Crystal record: Fe3In (P63/mmc)

Fe3In was modelled from Fe3Sn (P63/mmc) by replacing Sn by In.

Structure relaxed by r2SCAN in the program VASP. Also run on that structure: MS-PBEl (VASP). Relaxed separately: PBEsol (VASP) and the machine-learned potential SevenNet-0.

Computing times, on virtual CPUs of a shared AMD EPYC server
Method | k-points | One run
r2SCAN (VASP) | 8×8×9 | not given
PBEsol (VASP) | 8×8×9 | not given
MS-PBEl (VASP) | 8×8×9 | not given
SevenNet-0 | n/a | under 1 s on 1 CPU
PBEsol+DMFT (w2dynamics) | 10×10×10 | 8.2 min on 8 CPUs
One run is the wall time to compute the 8-atom cell from scratch, at fixed geometry with those k-points, plus any analysis of its bands, orbitals and charges, which differs between methods. DMFT's k-points and times are for primitive cells, which can have fewer atoms, and one run covers its bands and all the iterations of its loop.

r2SCAN tends to overstate a metal's moments. MS-PBEl is a meta-GGA “made simple”, meant for molecules on metals. The density of states is a broadened average over interpolated bands, and can be 20% or more from the value at the Fermi level itself. Bulk Fe3In was computed with parallel spins. At its relaxed geometry under PBEsol, the lower of two antiparallel starts ends about 55 meV per magnetic atom higher, and no other order was tried. That test may not hold for r2SCAN, which finds much larger moments.

{"space_group": "P63/mmc (No. 194)", "abc_angstrom": [5.496, 5.496, 4.319], "angles": [90, 90, 120], "sites": [["Fe", "6h", 0.2989, 0.1495, 0.25], ["In", "2c", 0.3333, 0.6667, 0.25]]}

Property | Method and value
Formation energy (eV/atom) | r2SCAN gives 0.085, PBEsol gives 0.097, SevenNet-0 gives 0.052
Spin moment per atom (μB) | r2SCAN gives 1.96, PBEsol gives 1.67, MS-PBEl gives 1.87
Volume per atom (Å³) | r2SCAN gives 14.12, PBEsol gives 13.27, SevenNet-0 gives 14.29
Bulk modulus (GPa) | SevenNet-0 gives 98
Density of states at E_F (states/eV per atom) | r2SCAN gives 0.50, PBEsol gives 0.60, MS-PBEl gives 0.58

It has no band gap in r2SCAN, and the states at the Fermi level are mainly Fe d. Dynamical mean-field theory (PBEsol+DMFT in w2dynamics; U = 6.6 eV and J = 0.82 eV on Fe d) describes the paramagnet at 600 K. Such results depend on U and J. The paramagnet is a bad metal, in which d electrons of Fe scatter too strongly to form quasiparticles, so it has no mass enhancement. It has unscreened d moments of up to 2.0 μB.

At 0 K, SevenNet-0 finds no imaginary vibration in a supercell of 64 atoms. In r2SCAN it is unstable against its elements.